Relaxed structures: La3Ga3Ge

Films of La3Ga3Ge with (010) faces were cut to different thicknesses. Each has the bulk's composition, and bare surfaces. Indices refer to the conventional cell of the ordered crystal (Imm2). The in-plane lattice was held at the bulk's, and all atoms relaxed.

The (010) surface of La3Ga3Ge (Imm2), 4.4 Å film, relaxed in r2SCAN:
14
Lattice="4.2198 0 0 0 19.0814 0 0 0 15.2113" pbc="T T F"
La 2.11 16.84 6.047
La 0 12.872 6.204
La 2.11 9.274 6.434
Ga 2.11 0.889 7.046
Ge 0 2.325 7.058
Ga 0 4.822 7.263
Ga 2.11 6.121 7.501
Ga 0 15.662 7.711
Ga 2.11 14.362 7.948
Ga 0 10.43 8.165
Ge 2.11 11.866 8.154
La 0 18.815 8.778
La 2.11 3.331 9.007
La 0 7.299 9.164

The (010) surface of La3Ga3Ge (Imm2), 4.4 Å film, relaxed in PBEsol:
14
Lattice="4.1722 0 0 0 18.9607 0 0 0 15.2113" pbc="T T F"
La 2.086 16.662 6.185
La 0 12.807 6.413
La 2.086 9.276 6.549
Ga 2.086 0.865 6.876
Ge 0 2.307 6.883
Ga 0 4.787 7.08
Ga 2.086 6.103 7.291
Ga 0 15.583 7.921
Ga 2.086 14.267 8.131
Ga 0 10.345 8.335
Ge 2.086 11.787 8.328
La 0 18.757 8.662
La 2.086 3.327 8.799
La 0 7.182 9.026

The (010) surface of La3Ga3Ge (Imm2), 6.6 Å film, relaxed in r2SCAN:
21
Lattice="4.2198 0 0 0 19.0814 0 0 0 17.4226" pbc="T T F"
Ge 0 2.276 6.536
La 2.11 9.581 6.497
La 2.11 16.492 6.476
Ga 0 4.752 6.64
Ga 2.11 0.861 6.653
Ga 2.11 6.149 6.723
La 0 13.033 6.653
La 2.11 3.428 8.711
La 0 7.117 8.711
Ga 0 10.278 8.711
Ge 2.11 11.805 8.711
Ga 2.11 14.33 8.711
Ga 0 15.787 8.711
La 0 19.018 8.711
Ga 2.11 6.149 10.7
Ga 2.11 0.861 10.77
Ga 0 4.752 10.783
La 0 13.033 10.77
Ge 0 2.276 10.887
La 2.11 9.581 10.925
La 2.11 16.492 10.947

The (010) surface of La3Ga3Ge (Imm2), 6.6 Å film, relaxed in PBEsol:
21
Lattice="4.1722 0 0 0 18.9607 0 0 0 17.4226" pbc="T T F"
La 2.086 9.527 6.539
La 2.086 16.397 6.533
Ge 0 2.249 6.605
Ga 2.086 0.823 6.698
Ga 0 4.736 6.728
La 0 12.939 6.673
Ga 2.086 6.147 6.773
La 2.086 3.402 8.711
La 0 7.131 8.711
Ga 0 10.238 8.711
Ge 2.086 11.738 8.711
Ga 2.086 14.22 8.711
Ga 0 15.657 8.711
La 0 18.842 8.711
Ga 2.086 6.147 10.65
Ga 2.086 0.823 10.725
Ga 0 4.736 10.695
La 0 12.939 10.749
Ge 0 2.249 10.817
La 2.086 9.527 10.884
La 2.086 16.397 10.89

The (010) surface of La3Ga3Ge (Imm2), 8.8 Å film, relaxed in r2SCAN:
28
Lattice="4.2198 0 0 0 19.0814 0 0 0 19.6339" pbc="T T F"
La 2.11 9.509 6.439
La 2.11 16.498 6.354
Ga 2.11 0.88 6.607
Ge 0 2.299 6.592
La 0 13.012 6.613
Ga 0 4.801 6.684
Ga 2.11 6.17 6.78
Ga 0 15.763 8.459
Ga 0 10.272 8.598
Ga 2.11 14.329 8.576
La 2.11 3.463 8.723
Ge 2.11 11.775 8.674
La 0 19.071 8.669
La 0 7.068 8.776
La 0 13.003 10.911
La 2.11 16.608 10.858
Ga 2.11 0.731 11.036
Ge 0 2.234 10.96
La 2.11 9.53 10.965
Ga 0 4.788 11.058
Ga 2.11 6.223 11.175
Ga 0 15.711 12.854
La 2.11 3.471 13.021
Ga 0 10.42 13.027
Ge 2.11 11.839 13.042
Ga 2.11 14.342 12.95
La 0 19.05 13.195
La 0 6.958 13.28

The (010) surface of La3Ga3Ge (Imm2), 8.8 Å film, relaxed in PBEsol:
28
Lattice="4.1722 0 0 0 18.9607 0 0 0 19.6339" pbc="T T F"
La 2.086 9.493 6.547
La 2.086 16.372 6.476
Ga 2.086 0.832 6.616
Ge 0 2.264 6.627
Ga 0 4.791 6.743
La 0 12.918 6.736
Ga 2.086 6.18 6.813
Ga 0 15.648 8.553
La 2.086 3.432 8.672
Ga 0 10.219 8.688
Ga 2.086 14.222 8.69
La 0 18.902 8.656
La 0 7.079 8.783
Ge 2.086 11.704 8.773
Ga 2.086 0.738 10.946
Ge 0 2.224 10.861
Ga 0 4.742 10.944
La 2.086 16.559 10.851
La 2.086 9.422 10.978
La 0 12.912 10.962
Ga 2.086 6.167 11.081
Ga 0 15.66 12.821
La 2.086 3.438 12.898
Ga 2.086 14.271 12.891
Ga 0 10.313 13.018
Ge 2.086 11.744 13.007
La 0 0.013 13.087
La 0 6.892 13.157

The (010) surface of La3Ga3Ge (Imm2), 11.1 Å film, relaxed in r2SCAN:
35
Lattice="4.2198 0 0 0 19.0814 0 0 0 21.8452" pbc="T T F"
La 2.11 9.575 6.431
La 2.11 16.464 6.396
Ge 0 2.276 6.512
Ga 2.11 0.862 6.568
Ga 0 4.762 6.557
Ga 2.11 6.14 6.635
La 0 13.043 6.608
La 0 7.063 8.608
Ga 0 10.295 8.611
Ga 0 15.765 8.575
La 0 19.049 8.623
La 2.11 3.464 8.662
Ge 2.11 11.806 8.674
Ga 2.11 14.331 8.653
Ga 2.11 0.804 10.923
Ge 0 2.276 10.923
Ga 0 4.798 10.923
Ga 2.11 6.155 10.923
La 2.11 9.553 10.923
La 0 13.019 10.923
La 2.11 16.566 10.923
La 2.11 3.464 13.183
La 0 7.063 13.237
Ga 0 10.295 13.235
Ge 2.11 11.806 13.171
Ga 2.11 14.331 13.192
La 0 19.049 13.222
Ga 0 15.765 13.271
Ga 2.11 6.14 15.21
La 0 13.043 15.237
Ga 2.11 0.862 15.277
Ge 0 2.276 15.334
Ga 0 4.762 15.288
La 2.11 9.575 15.415
La 2.11 16.464 15.449

The (010) surface of La3Ga3Ge (Imm2), 11.1 Å film, relaxed in PBEsol:
35
Lattice="4.1722 0 0 0 18.9607 0 0 0 21.8452" pbc="T T F"
La 2.086 9.516 6.531
La 2.086 16.369 6.5
Ge 0 2.255 6.631
Ga 2.086 0.826 6.664
Ga 0 4.746 6.699
La 0 12.954 6.694
Ga 2.086 6.145 6.751
Ga 0 15.652 8.625
La 2.086 3.431 8.714
La 0 7.063 8.693
Ga 0 10.245 8.664
Ge 2.086 11.737 8.733
Ga 2.086 14.233 8.725
La 0 18.892 8.681
Ga 2.086 0.781 10.923
Ge 0 2.249 10.923
Ga 0 4.753 10.923
Ga 2.086 6.116 10.923
La 2.086 9.474 10.923
La 0 12.927 10.923
La 2.086 16.49 10.923
La 2.086 3.431 13.131
Ge 2.086 11.737 13.112
Ga 2.086 14.233 13.121
La 0 7.063 13.152
Ga 0 10.245 13.181
Ga 0 15.652 13.22
La 0 18.892 13.165
Ga 0 4.746 15.146
Ga 2.086 6.145 15.094
Ga 2.086 0.826 15.181
Ge 0 2.255 15.215
La 0 12.954 15.151
La 2.086 9.516 15.315
La 2.086 16.369 15.345
